Trigonal W3Co4Ag from first principles

W3Co4Ag was built from Ti3Co4Ag (P3m1; itself made from Ti by substitution) by replacing Ti by W.

Method
Structure relaxed by PBEsol in the program VASP. Also run on that structure: r2SCAN (VASP) and rMS-RPBEl (VASP). Relaxed separately: the machine-learned potential PET-OMat-S.

Computing times, on virtual CPUs of a shared Intel Xeon server
Method | k-points | One run
PBEsol (VASP) | 15×15×2 | not given
r2SCAN (VASP) | 15×15×2 | not given
rMS-RPBEl (VASP) | 15×15×2 | not given
PET-OMat-S | n/a | under 1 s on 1 CPU
PBEsol+DMFT (w2dynamics) | 16×16×2 | 13 min on 16 CPUs
One run is the wall time to compute the 8-atom cell from scratch, at fixed geometry with those k-points, plus any analysis of its bands, orbitals and charges, which differs between methods. DMFT's k-points and times are for primitive cells, which can have fewer atoms, and one run covers its bands and all the iterations of its loop.

A machine-learned potential finds that this structure, once disturbed, distorts and gains at least 93 meV per atom. rMS-RPBEl is a regularised meta-GGA “made simple”, meant for molecules on metals. The density of states is a broadened average over interpolated bands, and can be 20% or more from the value at the Fermi level itself. The spins were started parallel, and another order may lie lower.

Structure
The crystal is trigonal (P3m1). Its primitive cell in extended XYZ format, in Å:
8
Lattice="2.6904 0 0 -1.3452 2.3299 0 0 0 17.0463" pbc="T T T"
W 1.345 0.777 1.316
W 0 0 7.26
W 1.345 0.777 9.74
Co 0 0 3.327
Co 1.345 0.777 5.229
Co 0 0 11.809
Co 1.345 0.777 13.634
Ag 0 0 15.87

Properties
Property | Method and value
Formation energy (eV/atom) | PBEsol gives 0.345, PET-OMat-S gives 0.340
Spin moment per atom (μB) | PBEsol gives 0.50, r2SCAN gives 0.72, rMS-RPBEl gives 0.66
Volume per atom (Å³) | PBEsol gives 13.36, PET-OMat-S gives 13.89
Density of states at E_F (states/eV per atom) | PBEsol gives 1.02, r2SCAN gives 0.89, rMS-RPBEl gives 0.86

It has no band gap in PBEsol, and the states at the Fermi level are mainly Co d and W d. Dynamical mean-field theory (PBEsol+DMFT in w2dynamics; U = 7.3 eV and J = 0.88 eV on Co d) describes the paramagnet at 600 K. Such results depend on U and J. The paramagnet is a metal whose quasiparticles are damped, so its mass enhancement is rough. It has a mass enhancement of 2.0 and unscreened d moments of up to 1.0 μB.

Stability
At 0 K, PET-OMat-S finds almost no stiffness against one strain. In PBEsol it is unstable against its elements.